Relaxed structures: Si4CGe3

In Si4CGe3, every Si atom was replaced by Sn or Pb. Each began in the structure of Si4CGe3, and the atoms and the lattice relaxed within its symmetry.

Si4CGe3 (P-4m2), relaxed in AM05 (VASP):
{"group": "P-4m2", "cell": {"a": 3.702, "c": 10.6}, "sites": [["C", "1d", 0, 0, 0.5], ["Ge", "1a", 0, 0, 0], ["Ge", "2f", 0.5, 0.5, 0.273], ["Si", "2g", 0, 0.5, 0.137], ["Si", "2g", 0, 0.5, 0.5897]]}

Si4CGe3 (P-4m2), relaxed in r2SCAN+rVV10+SOC (our DFT code):
{"group": "P-4m2", "cell": {"a": 3.692, "c": 10.555}, "sites": [["C", "1d", 0, 0, 0.5], ["Ge", "1a", 0, 0, 0], ["Ge", "2f", 0.5, 0.5, 0.2715], ["Si", "2g", 0, 0.5, 0.1362], ["Si", "2g", 0, 0.5, 0.5924]]}

Si4CGe3 (P-4m2), relaxed in HSE06 (our DFT code):
{"group": "P-4m2", "cell": {"a": 3.698, "c": 10.586}, "sites": [["C", "1d", 0, 0, 0.5], ["Ge", "1a", 0, 0, 0], ["Ge", "2f", 0.5, 0.5, 0.2719], ["Si", "2g", 0, 0.5, 0.1364], ["Si", "2g", 0, 0.5, 0.5918]]}

Si4CGe3 (P-4m2), relaxed in HSE12 (our DFT code):
{"group": "P-4m2", "cell": {"a": 3.692, "c": 10.571}, "sites": [["C", "1d", 0, 0, 0.5], ["Ge", "1a", 0, 0, 0], ["Ge", "2f", 0.5, 0.5, 0.2717], ["Si", "2g", 0, 0.5, 0.1363], ["Si", "2g", 0, 0.5, 0.592]]}

Si4CGe3 (P-4m2), relaxed in rev-vdW-DF2 (CP2K):
{"group": "P-4m2", "cell": {"a": 3.735, "c": 10.683}, "sites": [["C", "1d", 0, 0, 0.5], ["Ge", "1a", 0, 0, 0], ["Ge", "2f", 0.5, 0.5, 0.2718], ["Si", "2g", 0, 0.5, 0.1364], ["Si", "2g", 0, 0.5, 0.5923]]}

Sn4CGe3 (P-4m2), relaxed in AM05 (VASP):
{"group": "P-4m2", "cell": {"a": 4.137, "c": 11.791}, "sites": [["C", "1d", 0, 0, 0.5], ["Ge", "1a", 0, 0, 0], ["Ge", "2f", 0.5, 0.5, 0.2704], ["Sn", "2g", 0, 0.5, 0.136], ["Sn", "2g", 0, 0.5, 0.594]]}

Sn4CGe3 (P-4m2), relaxed in r2SCAN+rVV10+SOC (our DFT code):
{"group": "P-4m2", "cell": {"a": 4.121, "c": 11.716}, "sites": [["C", "1d", 0, 0, 0.5], ["Ge", "1a", 0, 0, 0], ["Ge", "2f", 0.5, 0.5, 0.2697], ["Sn", "2g", 0, 0.5, 0.1355], ["Sn", "2g", 0, 0.5, 0.5954]]}

Sn4CGe3 (P-4m2), relaxed in HSE06 (our DFT code):
{"group": "P-4m2", "cell": {"a": 4.132, "c": 11.744}, "sites": [["C", "1d", 0, 0, 0.5], ["Ge", "1a", 0, 0, 0], ["Ge", "2f", 0.5, 0.5, 0.2697], ["Sn", "2g", 0, 0.5, 0.1354], ["Sn", "2g", 0, 0.5, 0.5954]]}

Sn4CGe3 (P-4m2), relaxed in HSE12 (our DFT code):
{"group": "P-4m2", "cell": {"a": 4.12, "c": 11.713}, "sites": [["C", "1d", 0, 0, 0.5], ["Ge", "1a", 0, 0, 0], ["Ge", "2f", 0.5, 0.5, 0.2696], ["Sn", "2g", 0, 0.5, 0.1353], ["Sn", "2g", 0, 0.5, 0.5956]]}

Sn4CGe3 (P-4m2), relaxed in rev-vdW-DF2 (CP2K):
{"group": "P-4m2", "cell": {"a": 4.206, "c": 11.996}, "sites": [["C", "1d", 0, 0, 0.5], ["Ge", "1a", 0, 0, 0], ["Ge", "2f", 0.5, 0.5, 0.2692], ["Sn", "2g", 0, 0.5, 0.1354], ["Sn", "2g", 0, 0.5, 0.5963]]}

Pb4CGe3 (P-4m2), relaxed in AM05 (VASP):
{"group": "P-4m2", "cell": {"a": 4.291, "c": 12.389}, "sites": [["C", "1d", 0, 0, 0.5], ["Ge", "1a", 0, 0, 0], ["Ge", "2f", 0.5, 0.5, 0.2686], ["Pb", "2g", 0, 0.5, 0.1357], ["Pb", "2g", 0, 0.5, 0.5947]]}

Pb4CGe3 (P-4m2), relaxed in r2SCAN+rVV10+SOC (our DFT code):
{"group": "P-4m2", "cell": {"a": 4.265, "c": 12.199}, "sites": [["C", "1d", 0, 0, 0.5], ["Ge", "1a", 0, 0, 0], ["Ge", "2f", 0.5, 0.5, 0.2687], ["Pb", "2g", 0, 0.5, 0.1354], ["Pb", "2g", 0, 0.5, 0.5956]]}

Pb4CGe3 (P-4m2), relaxed in HSE06 (our DFT code):
{"group": "P-4m2", "cell": {"a": 4.272, "c": 12.315}, "sites": [["C", "1d", 0, 0, 0.5], ["Ge", "1a", 0, 0, 0], ["Ge", "2f", 0.5, 0.5, 0.2681], ["Pb", "2g", 0, 0.5, 0.1356], ["Pb", "2g", 0, 0.5, 0.5953]]}

Pb4CGe3 (P-4m2), relaxed in HSE12 (our DFT code):
{"group": "P-4m2", "cell": {"a": 4.26, "c": 12.251}, "sites": [["C", "1d", 0, 0, 0.5], ["Ge", "1a", 0, 0, 0], ["Ge", "2f", 0.5, 0.5, 0.2681], ["Pb", "2g", 0, 0.5, 0.1355], ["Pb", "2g", 0, 0.5, 0.5956]]}

Pb4CGe3 (P-4m2), relaxed in rev-vdW-DF2 (CP2K):
{"group": "P-4m2", "cell": {"a": 4.369, "c": 12.611}, "sites": [["C", "1d", 0, 0, 0.5], ["Ge", "1a", 0, 0, 0], ["Ge", "2f", 0.5, 0.5, 0.2678], ["Pb", "2g", 0, 0.5, 0.1354], ["Pb", "2g", 0, 0.5, 0.5961]]}
